Relaxed structures: ZrWN2

In ZrWN2, every Zr atom was replaced by Ti, Mo or Hf. Each began in the structure of ZrWN2, and the atoms and the lattice relaxed within its symmetry.

ZrWN2 (P4/mmm), unstable to distortion according to a learned potential, relaxed in AM05 (VASP):
{"group": "P4/mmm", "cell": {"a": 3.12, "c": 4.412}, "sites": [["N", "1a", 0, 0, 0], ["N", "1d", 0.5, 0.5, 0.5], ["W", "1b", 0, 0, 0.5], ["Zr", "1c", 0.5, 0.5, 0]]}

TiWN2 (P4/mmm), unstable to distortion according to a learned potential, relaxed in AM05 (VASP):
{"group": "P4/mmm", "cell": {"a": 3.011, "c": 4.236}, "sites": [["N", "1a", 0, 0, 0], ["N", "1d", 0.5, 0.5, 0.5], ["Ti", "1c", 0.5, 0.5, 0], ["W", "1b", 0, 0, 0.5]]}

MoWN2 (P4/mmm), unstable to distortion according to a learned potential, relaxed in PBEsol (GPAW):
{"group": "P4/mmm", "cell": {"a": 3.045, "c": 4.286}, "sites": [["Mo", "1c", 0.5, 0.5, 0], ["N", "1a", 0, 0, 0], ["N", "1d", 0.5, 0.5, 0.5], ["W", "1b", 0, 0, 0.5]]}

MoWN2 (P4/mmm), unstable to distortion according to a learned potential, relaxed in AM05 (VASP):
{"group": "P4/mmm", "cell": {"a": 3.038, "c": 4.278}, "sites": [["Mo", "1c", 0.5, 0.5, 0], ["N", "1a", 0, 0, 0], ["N", "1d", 0.5, 0.5, 0.5], ["W", "1b", 0, 0, 0.5]]}

HfWN2 (P4/mmm), unstable to distortion according to a learned potential, relaxed in AM05 (VASP):
{"group": "P4/mmm", "cell": {"a": 3.099, "c": 4.391}, "sites": [["Hf", "1c", 0.5, 0.5, 0], ["N", "1a", 0, 0, 0], ["N", "1d", 0.5, 0.5, 0.5], ["W", "1b", 0, 0, 0.5]]}

MoWN2 (P4/mmm), held on the lattice of ZrWN2, relaxed in PBEsol (GPAW):
{"group": "P4/mmm", "cell": {"a": 3.122, "c": 4.413}, "sites": [["Mo", "1c", 0.5, 0.5, 0], ["N", "1a", 0, 0, 0], ["N", "1d", 0.5, 0.5, 0.5], ["W", "1b", 0, 0, 0.5]]}

MoWN2 (P4/mmm), held on the lattice of ZrWN2, relaxed in AM05 (VASP):
{"group": "P4/mmm", "cell": {"a": 3.12, "c": 4.412}, "sites": [["Mo", "1c", 0.5, 0.5, 0], ["N", "1a", 0, 0, 0], ["N", "1d", 0.5, 0.5, 0.5], ["W", "1b", 0, 0, 0.5]]}
